Trigonal Ba2Li3Ge from first principles

This crystal was modelled from Ba2Mg3Al (R-3m) by replacing Al by Ge, then replacing Mg by Li.

Our DFT code relaxed the cell in PBEsol, with our DFT code's soft PAW datasets, plane waves to 420 eV, Gaussian smearing of 0.1 eV. A copy was also relaxed with the hybrid HSE06 (our DFT code), the machine-learned potential PET-MAD-S 1.6 and r2SCAN (our DFT code).

Computing times, on virtual CPUs of a shared AMD EPYC server
Method | k-points | One run
PBEsol (our DFT code) | 8×8×8 | 39 s on 1 CPU
r2SCAN (our DFT code) | 8×8×8 | 33 s on 1 CPU
SCAN+rVV10 (VASP) | 8×8×8 | not given
HSE06 (our DFT code) | 7×7×7 | 51 s on 6 CPUs
PET-MAD-S 1.6 | n/a | under 1 s on 1 CPU
One run is the wall time to compute the 6-atom cell from scratch, at fixed geometry with those k-points, plus any analysis of its bands, orbitals and charges, which differs between methods.

A machine-learned potential finds that this structure, once disturbed, distorts and gains at least 65 meV per atom. HSE06 tends to make a metal's bands too wide and its moments too large, so a GGA is often nearer to measurement. The density of states is a broadened average over interpolated bands, and can be 20% or more from the value at the Fermi level itself.

Property | PBEsol | HSE06 | PET-MAD-S 1.6 | r2SCAN
Formation energy (eV/atom) | −0.146 | −0.115 | −0.194 | −0.142
Volume per atom (Å³) | 27.04 | 29.88 | 29.04 | 29.84
Bulk modulus (GPa) | 15 | n/a | 18 | 17
Density of states at E_F (states/eV per atom) | 1.01 | 0.85 | n/a | 0.97
Shear modulus (GPa) | 6 | n/a | 10 | 5
Debye temperature from elasticity (K) | 137 | n/a | 180 | 130
Highest phonon at Γ (cm⁻¹) | 313 | 323 | 315 | 335

It has no band gap in PBEsol. It has none in HSE06 either.

At 0 K, PBEsol finds no imaginary vibration at the zone centre, though r2SCAN finds it unstable, with imaginary vibration at the zone centre (down to 97i cm⁻¹).

The crystal is trigonal (R-3m). Its primitive cell in extended XYZ format, in Å:
6
Lattice="3.0526 1.7624 5.0268 -3.0526 1.7624 5.0268 0 -3.5248 5.0268" pbc="T T T"
Li 0 -1.762 2.513
Li 1.526 0.881 2.513
Li -1.526 0.881 2.513
Ge 0 0 0
Ba 0 0 5.571
Ba 0 0 9.509